Relaxed structures: SiO2

Biaxial strain was applied to SiO2 in the (0001) plane. Positive strain is tensile. The atoms and the rest of the lattice relaxed, so that the only stress is the imposed one.

SiO2 (P3221), -0.5% biaxial strain in the (0001) plane, relaxed in PBE (VASP):
{"group": "P3_221", "cell": {"a": 5.004, "c": 5.523}, "sites": [["O", "6c", 0.1568, 0.7425, 0.5397], ["Si", "3a", 0, 0.4756, "1/3"]]}

SiO2 (P3221), -1.5% biaxial strain in the (0001) plane, relaxed in PBE (VASP):
{"group": "P3_221", "cell": {"a": 4.954, "c": 5.533}, "sites": [["O", "6c", 0.1487, 0.7359, 0.5444], ["Si", "3a", 0, 0.4721, "1/3"]]}

SiO2 (P3221), -1.5% biaxial strain in the (0001) plane, other dimensions held, relaxed in PBE (VASP):
{"group": "P3_221", "cell": {"a": 4.954, "c": 5.518}, "sites": [["O", "6c", 0.1476, 0.7349, 0.5454], ["Si", "3a", 0, 0.4715, "1/3"]]}
